Relaxed structures: Mg2SnZnO4

The amount of Li in Mg2SnZnO4 was varied, by putting it in place of one Mg atom (site 2 of 2) in cells of 64, 32 and 16 atoms. In each cell the atoms and the lattice relaxed.

Mg2SnZnO4 (Pm), relaxed in r2SCAN+rVV10:
{"group": "Pm", "cell": {"a": 5.442, "b": 3.322, "c": 5.905, "beta": 93.89}, "sites": [["Mg", "1a", 0.5127, 0, 0.6362], ["Mg", "1b", 0.4667, 0.5, 0.156], ["O", "1a", 0.3588, 0, 0.3218], ["O", "1a", 0.8816, 0, 0.6407], ["O", "1b", 0.5487, 0.5, 0.8229], ["O", "1b", 0.8291, 0.5, 0.2249], ["Sn", "1b", 0.9507, 0.5, 0.8651], ["Zn", "1a", 0.9957, 0, 0.3324]]}

Li substituting for Mg (site 2 of 2) in Mg2SnZnO4 (Pm), 6.25% Li, relaxed in r2SCAN:
64
Lattice="5.2971 6.654 5.773 -5.2971 6.654 -5.773 -5.6309 6.654 6.0736" pbc="T T T"
Zn -5.308 6.654 -3.802
Mg -2.629 3.349 -2.057
Li -2.602 6.654 -2.069
Mg -2.629 9.959 -2.057
O -6.115 9.946 -1.996
Mg -8.116 9.973 -1.896
O -2.434 11.644 -0.979
O -2.444 4.944 -0.907
O -2.444 8.364 -0.907
O -7.915 11.633 -0.803
Sn -5.747 8.287 -0.7
Sn -5.731 11.618 -0.68
Mg -2.899 4.997 1.046
Mg -2.899 8.311 1.046
Mg -2.899 11.643 1.018
Mg -8.355 11.662 1.21
O -0.918 1.659 1.293
O -0.918 11.649 1.293
O -0.914 5.002 1.371
O -0.914 8.306 1.371
O -6.403 8.315 1.482
O -6.377 11.645 1.46
Zn -0.059 3.315 1.964
O -3.541 6.654 2.039
Zn -0.043 6.654 2.001
O -3.538 9.984 2.016
Zn -0.059 9.993 1.964
O -3.55 13.308 1.988
Zn -5.521 9.977 2.094
O -9.015 13.308 2.091
Zn -5.544 13.308 2.124
Mg 2.704 6.654 3.708
O -0.86 13.308 3.746
O -0.788 6.654 3.823
O -0.817 10.016 3.777
Mg -2.796 6.654 3.891
O -6.238 9.999 3.917
Mg -2.819 9.989 3.877
Mg -2.856 13.308 3.861
O -6.238 16.617 3.917
O -6.163 13.308 3.978
O 2.863 8.318 4.794
O -2.618 8.329 4.97
O -2.667 11.654 4.972
O -2.667 14.963 4.972
Sn -0.434 8.344 5.093
Sn -0.45 11.676 5.073
Sn -5.896 8.342 5.243
Sn -5.896 18.274 5.243
Sn -5.991 11.653 5.259
Sn -5.991 14.963 5.259
Mg 2.398 8.319 6.791
Mg -3.058 8.3 6.983
Mg -3.076 11.64 6.964
Mg -3.076 14.976 6.964
O -1.08 8.317 7.233
O -1.106 11.647 7.255
O 1.759 9.978 7.789
O -3.71 9.982 7.943
Zn -0.223 9.986 7.867
O -3.698 13.308 7.949
Zn -0.227 13.308 7.879
O -3.71 16.634 7.943
O -0.913 13.308 9.73

Li substituting for Mg (site 2 of 2) in Mg2SnZnO4 (Pm), 6.25% Li, relaxed in PBEsol:
64
Lattice="5.2634 6.6674 5.7848 -5.2634 6.6674 -5.7848 -5.5967 6.6674 6.0876" pbc="T T T"
Zn -5.274 6.667 -3.807
Mg -2.614 3.356 -2.062
Li -2.577 6.667 -2.074
Mg -2.614 9.979 -2.062
O -6.067 9.969 -1.999
Mg -8.079 9.995 -1.902
O -2.439 11.667 -0.979
O -2.438 4.963 -0.918
O -2.438 8.372 -0.918
O -7.891 11.657 -0.802
Sn -5.705 8.302 -0.7
Sn -5.689 11.641 -0.673
Mg -2.888 5.008 1.043
Mg -2.888 8.327 1.043
Mg -2.885 11.666 1.022
Mg -8.314 11.686 1.217
O -0.903 1.663 1.304
O -0.903 11.672 1.304
O -0.904 5.013 1.38
O -0.904 8.322 1.38
O -6.357 8.332 1.481
O -6.336 11.669 1.473
Zn -0.06 3.323 1.967
O -3.519 6.667 2.035
Zn -0.045 6.667 2.004
O -3.515 10.002 2.012
Zn -0.06 10.012 1.967
O -3.527 13.335 1.983
Zn -5.487 9.995 2.093
O -8.952 13.335 2.11
Zn -5.509 13.335 2.125
Mg 2.676 6.667 3.715
O -0.772 6.667 3.833
O -0.804 10.033 3.785
O -0.856 13.335 3.751
Mg -2.791 6.667 3.897
O -6.179 10.011 3.926
Mg -2.815 10.007 3.883
Mg -2.865 13.335 3.871
O -6.179 16.658 3.926
O -6.06 13.335 4
O 2.825 8.335 4.806
O -2.628 8.345 4.983
O -2.677 11.675 4.981
O -2.677 14.995 4.981
Sn -0.426 8.361 5.112
Sn -0.441 11.701 5.085
Sn -5.848 8.352 5.262
Sn -5.937 11.667 5.283
Sn -5.937 15.002 5.283
Sn -5.848 18.317 5.262
Mg 2.379 8.336 6.807
Mg -3.051 8.316 7.002
Mg -3.068 11.662 6.977
Mg -3.068 15.007 6.977
O -1.072 8.334 7.258
O -1.094 11.671 7.266
O 1.748 10 7.797
Zn -0.224 10.007 7.878
Zn -0.228 13.335 7.888
O -3.686 10.002 7.958
O -3.676 13.335 7.96
O -3.686 16.668 7.958
O -0.898 13.335 9.742

Li substituting for Mg (site 2 of 2) in Mg2SnZnO4 (Pm), 6.25% Li, relaxed in r2SCAN+rVV10:
64
Lattice="5.2675 6.6322 5.7517 -5.2675 6.6322 -5.7517 -5.6106 6.6322 6.0615" pbc="T T T"
Zn -5.28 6.632 -3.781
Mg -2.611 3.341 -2.053
Li -2.584 6.632 -2.064
Mg -2.611 9.924 -2.053
O -6.078 9.913 -1.978
Mg -8.08 9.941 -1.888
O -2.418 11.604 -0.978
O -2.429 4.935 -0.91
O -2.429 8.329 -0.91
O -7.878 11.595 -0.796
Sn -5.715 8.258 -0.684
Sn -5.697 11.579 -0.666
Mg -2.897 4.983 1.036
Mg -2.897 8.282 1.036
Mg -2.894 11.605 1.01
Mg -8.327 11.623 1.209
O -0.92 1.652 1.296
O -0.92 11.613 1.296
O -0.921 4.985 1.376
O -0.921 8.279 1.376
O -6.384 8.287 1.485
O -6.355 11.605 1.462
Zn -0.063 3.304 1.96
O -3.529 6.632 2.033
Zn -0.049 6.632 1.996
O -3.524 9.95 2.008
Zn -0.063 9.96 1.96
O -3.537 13.264 1.98
Zn -5.498 9.942 2.092
O -8.971 13.264 2.101
Zn -5.523 13.264 2.121
Mg 2.689 6.632 3.692
O -0.856 13.264 3.742
O -0.781 6.632 3.82
O -0.81 9.984 3.774
Mg -2.853 13.264 3.848
Mg -2.789 6.632 3.878
O -6.2 9.966 3.917
Mg -2.812 9.955 3.864
O -6.2 16.562 3.917
O -6.121 13.264 3.974
O 2.849 8.292 4.774
O -2.611 8.302 4.955
O -2.662 11.615 4.956
O -2.662 14.914 4.956
Sn -0.429 8.317 5.086
Sn -0.447 11.638 5.067
Sn -5.864 8.315 5.243
Sn -5.864 18.214 5.243
Sn -5.956 11.616 5.259
Sn -5.956 14.913 5.259
Mg 2.373 8.292 6.761
Mg -3.082 11.602 6.939
Mg -3.082 14.927 6.939
Mg -3.059 8.273 6.961
O -1.087 8.291 7.214
O -1.117 11.609 7.236
O 1.743 9.946 7.76
Zn -0.231 9.954 7.844
O -3.701 9.948 7.922
O -3.69 13.264 7.928
Zn -0.237 13.264 7.856
O -3.701 16.581 7.922
O -0.907 13.264 9.707

Li substituting for Mg (site 2 of 2) in Mg2SnZnO4 (Pm), 6.25% Li, relaxed in HSE06:
64
Lattice="5.3163 6.6611 5.7898 -5.3163 6.6611 -5.7898 -5.6332 6.6611 6.0747" pbc="T T T"
Zn -5.328 6.661 -3.816
Mg -2.638 3.35 -2.06
Li -2.624 6.661 -2.086
Mg -2.638 9.972 -2.06
O -6.137 9.958 -2.011
Mg -8.133 9.983 -1.905
O -2.432 11.654 -0.981
O -2.464 4.948 -0.911
O -2.464 8.374 -0.911
O -7.929 11.647 -0.817
Sn -5.771 8.302 -0.71
Sn -5.753 11.635 -0.708
Mg -2.899 5 1.048
Mg -2.899 8.323 1.048
Mg -2.897 11.656 1.023
Mg -8.36 11.674 1.201
O -0.915 1.658 1.281
O -0.899 5.004 1.33
O -0.899 8.318 1.33
O -0.915 11.664 1.281
O -6.381 11.655 1.433
O -6.41 8.321 1.487
Zn -0.055 3.315 1.965
O -3.539 6.661 2.04
Zn -0.037 6.661 1.994
O -3.54 9.995 2.022
Zn -0.055 10.007 1.965
O -3.55 13.322 2
Zn -5.53 9.99 2.092
O -9.033 13.322 2.071
Zn -5.553 13.322 2.11
Mg 2.73 6.661 3.727
O -0.798 6.661 3.811
O -0.821 10.026 3.779
O -0.85 13.322 3.763
Mg -2.797 6.661 3.894
O -6.25 10.026 3.926
Mg -2.817 10 3.885
Mg -2.843 13.322 3.873
O -6.25 16.619 3.926
O -6.207 13.322 3.959
O 2.884 8.329 4.809
O -2.613 8.336 4.972
O -2.662 11.665 4.987
O -2.662 14.98 4.987
Sn -0.437 8.348 5.082
Sn -0.454 11.682 5.079
Sn -5.909 8.362 5.244
Sn -6.025 11.681 5.239
Sn -6.025 14.964 5.239
Sn -5.909 18.282 5.244
Mg 2.419 8.327 6.812
Mg -3.043 8.309 6.991
Mg -3.056 11.654 6.986
Mg -3.056 14.99 6.986
O -1.065 8.328 7.223
O -1.094 11.662 7.276
O 1.777 9.988 7.812
Zn -0.214 9.993 7.881
Zn -0.214 13.322 7.903
O -3.703 9.992 7.956
O -3.687 13.322 7.971
O -3.703 16.652 7.956
O -0.887 13.322 9.773

Li substituting for Mg (site 2 of 2) in Mg2SnZnO4 (Pm), 12.5% Li, relaxed in r2SCAN:
32
Lattice="-5.4504 0 -5.8837 5.4296 0 -5.8635 5.44 -6.6796 0.0101" pbc="T T T"
O 4.756 -5.026 -10.694
O 1.973 -3.396 -9.796
Zn 0.013 0 -9.837
O 4.505 -3.592 -8.212
O -1.013 0 -8.175
Mg 2.566 -3.387 -7.869
Mg -3.055 0 -7.85
Li 2.49 0 -7.82
O 8.457 -5 -6.896
Sn -0.351 -4.8 -6.91
Sn 5.089 -1.879 -6.9
O 3.017 -1.68 -6.906
Sn 4.986 -5.105 -6.834
Sn -0.454 -1.575 -6.844
O 2.823 -5.035 -6.691
O -2.617 -1.645 -6.701
Mg 8.164 -5.026 -4.879
Mg 2.724 -1.653 -4.889
O 4.766 -1.654 -4.821
Mg 2.645 -5.033 -4.689
Mg -2.796 -1.647 -4.699
O 4.615 -5.062 -4.501
O -0.825 -1.618 -4.512
Zn 5.462 -3.359 -4.01
Zn 0.022 -3.321 -4.021
O 2.06 0 -4.011
O 1.984 -3.284 -3.922
O -3.492 0 -3.872
Zn 0.088 0 -3.915
O 4.516 -3.088 -2.339
Mg 2.576 -3.293 -1.995
O 0.21 0 -1.824

Li substituting for Mg (site 2 of 2) in Mg2SnZnO4 (Pm), 12.5% Li, relaxed in PBEsol:
32
Lattice="-5.3848 0 -5.8713 5.4386 0 -5.92 5.4117 -6.6905 -0.0244" pbc="T T T"
O 4.78 -5.034 -10.724
O 2.027 -3.402 -9.857
Zn 0.073 0 -9.844
O 4.587 -3.56 -8.243
O -0.934 0 -8.177
Mg 2.624 -3.38 -7.937
Mg -2.983 0 -7.877
Li 2.534 0 -7.892
O 8.436 -5.018 -6.979
O 3.025 -1.672 -6.955
Sn 5.03 -5.108 -6.858
Sn -0.3 -4.83 -6.895
Sn 5.112 -1.86 -6.919
O 2.841 -5.029 -6.764
Sn -0.382 -1.583 -6.834
O -2.57 -1.662 -6.74
Mg 8.123 -5.037 -4.963
Mg 2.711 -1.653 -4.939
Mg 2.637 -5.036 -4.757
O 4.753 -1.656 -4.828
Mg -2.775 -1.655 -4.732
O 4.613 -5.067 -4.56
O -0.799 -1.623 -4.536
Zn 5.453 -3.368 -4.053
Zn 0.042 -3.323 -4.029
O 2.001 -3.288 -3.961
O 2.065 0 -4.044
O -3.444 0 -3.884
Zn 0.099 0 -3.93
O 4.56 -3.13 -2.347
Mg 2.597 -3.311 -2.041
O 0.219 0 -1.859

Li substituting for Mg (site 2 of 2) in Mg2SnZnO4 (Pm), 12.5% Li, relaxed in r2SCAN+rVV10:
32
Lattice="-5.4382 0 -5.8662 5.3976 0 -5.8277 5.4179 -6.6632 0.0192" pbc="T T T"
O 4.735 -5.014 -10.651
Zn 0.001 0 -9.799
O 1.949 -3.389 -9.746
O 4.454 -3.595 -8.179
O -1.028 0 -8.144
Mg 2.52 -3.382 -7.815
Mg -3.061 0 -7.814
Li 2.46 0 -7.764
Sn -0.356 -4.78 -6.899
Sn 5.062 -1.884 -6.88
O 2.994 -1.676 -6.869
Sn 4.955 -5.093 -6.799
O 8.412 -4.987 -6.849
Sn -0.463 -1.57 -6.818
O -2.624 -1.635 -6.663
O 2.793 -5.028 -6.644
Mg 2.716 -1.652 -4.858
Mg 8.134 -5.012 -4.839
O 4.755 -1.649 -4.804
Mg -2.792 -1.641 -4.668
Mg 2.626 -5.022 -4.649
O 4.595 -5.05 -4.479
O -0.823 -1.613 -4.498
Zn 0.017 -3.315 -4.008
Zn 5.435 -3.348 -3.989
O 2.055 0 -3.988
O 1.969 -3.274 -3.899
Zn 0.089 0 -3.903
O -3.479 0 -3.837
O 4.474 -3.068 -2.332
Mg 2.54 -3.281 -1.968
O 0.206 0 -1.817

Li substituting for Mg (site 2 of 2) in Mg2SnZnO4 (Pm), 25% Li, relaxed in r2SCAN:
16
Lattice="-5.38 3.3223 0.0341 5.38 3.3223 -0.0341 0.0366 -3.3223 -5.923" pbc="T T T"
Mg 2.673 1.65 -4.881
Mg -2.707 1.672 -4.847
O -0.697 -1.641 -4.734
O -0.697 1.641 -4.734
O -3.346 0 -3.984
Zn 0.051 0 -3.955
O 1.993 0 -4.046
Zn 0.106 3.322 -4.009
O -0.993 3.322 -2.431
Mg -3.002 3.322 -2.032
Li 2.426 3.322 -1.973
O 0.091 0 -1.884
O 2.873 1.673 -0.975
Sn -0.439 1.832 -0.963
Sn -0.439 4.813 -0.963
O -2.507 1.649 -0.941

Li substituting for Mg (site 2 of 2) in Mg2SnZnO4 (Pm), 25% Li, relaxed in PBEsol:
16
Lattice="-5.3553 3.3307 0.0502 5.3553 3.3307 -0.0502 0.0541 -3.3307 -5.9337" pbc="T T T"
Mg -2.694 1.675 -4.855
Mg 2.661 1.655 -4.906
O -0.678 -1.647 -4.729
O -0.678 1.647 -4.729
O 2.001 0 -4.062
O -3.314 0 -3.979
Zn 0.061 0 -3.964
Zn 0.119 3.331 -4.008
O -0.959 3.331 -2.413
Mg -2.988 3.331 -2.027
Li 2.432 3.331 -2.009
O 0.109 0 -1.901
O 2.846 1.683 -0.993
Sn -0.429 1.824 -0.952
Sn -0.429 4.838 -0.952
O -2.509 1.647 -0.943

Li substituting for Mg (site 2 of 2) in Mg2SnZnO4 (Pm), 25% Li, relaxed in r2SCAN+rVV10:
16
Lattice="-5.3498 3.3149 0.04 5.3498 3.3149 -0.04 0.043 -3.3149 -5.9062" pbc="T T T"
Mg 2.658 1.644 -4.874
Mg -2.692 1.671 -4.834
O -0.688 -1.641 -4.719
O -0.688 1.641 -4.719
O -3.312 0 -3.964
O 1.982 0 -4.039
Zn 0.114 3.315 -3.995
Zn 0.042 0 -3.938
O -0.984 3.315 -2.421
Mg -2.989 3.315 -2.024
Li 2.419 3.315 -1.977
O 0.095 0 -1.877
O 2.855 1.671 -0.98
Sn -0.427 1.829 -0.956
Sn -0.427 4.801 -0.956
O -2.495 1.644 -0.94

Li substituting for Mg (site 2 of 2) in Mg2SnZnO4 (Pm), 25% Li, relaxed in HSE06:
16
Lattice="-5.3922 3.3237 0.0187 5.3922 3.3237 -0.0187 0.0197 -3.3237 -5.933" pbc="T T T"
Mg -2.713 1.669 -4.851
Mg 2.679 1.655 -4.87
O -0.7 -1.638 -4.765
O -0.7 1.638 -4.765
O -3.365 0 -3.992
Zn 0.054 0 -3.974
O 1.996 0 -4.041
Zn 0.092 3.324 -4.023
O -1.012 3.324 -2.44
Mg -3.014 3.324 -2.039
O 0.076 0 -1.881
Li 2.41 3.324 -1.946
O 2.875 1.672 -0.958
Sn -0.459 1.832 -0.981
Sn -0.459 4.815 -0.981
O -2.518 1.652 -0.94
